PtAgCu3 (Cm)

The starting structure is that of Cu (Fm-3m), with 1/5 of the Cu replaced by Pt and 1/5 of the Cu replaced by Ag in one ordered arrangement.

Method
Structure relaxed by PBE in the program VASP. Relaxed separately: the machine-learned potential PET-OMat-S.

Computing times, on virtual CPUs of a shared server
Method | k-points | One run
PBE (VASP) | 14×14×14 | 3.8 min on 6 CPUs
PET-OMat-S | n/a | under 1 s on 1 CPU
One run is the wall time to compute the 5-atom cell from scratch, at fixed geometry with those k-points, plus any analysis of its bands, orbitals and charges, which differs between methods.

The density of states is a broadened average over interpolated bands, and can be 20% or more from the value at the Fermi level itself. The k-mesh alone can make changes of about 3% in the density of states, so its trend here is hardly resolved.

Structure
The crystal is monoclinic, Cm (No. 8), with a = 9.139 Å, b = 2.816 Å, c = 6.636 Å, β = 125.2°. Its sites are Cu 2a (0.005, 0, 0.011), 2a (0.215, 0, 0.810), 2a (0.785, 0, 0.177); Ag 2a (0.409, 0, 0.614); Pt 2a (0.585, 0, 0.387).

Properties
Method | Formation energy (eV/atom) | Volume per atom (Å³) | Bulk modulus (GPa) | Density of states at E_F (states/eV per atom)
PBE | −0.014 | 13.95 | n/a | 0.34
PET-OMat-S | −0.019 | 13.82 | 144 | n/a

It has no band gap in PBE, and the states at the Fermi level are mainly Cu d and Pt d. SCAN in the program VASP has no result, as its relaxation didn't settle in 14 steps.

Stability
At 0 K, PET-OMat-S finds no imaginary vibration in a supercell of 80 atoms.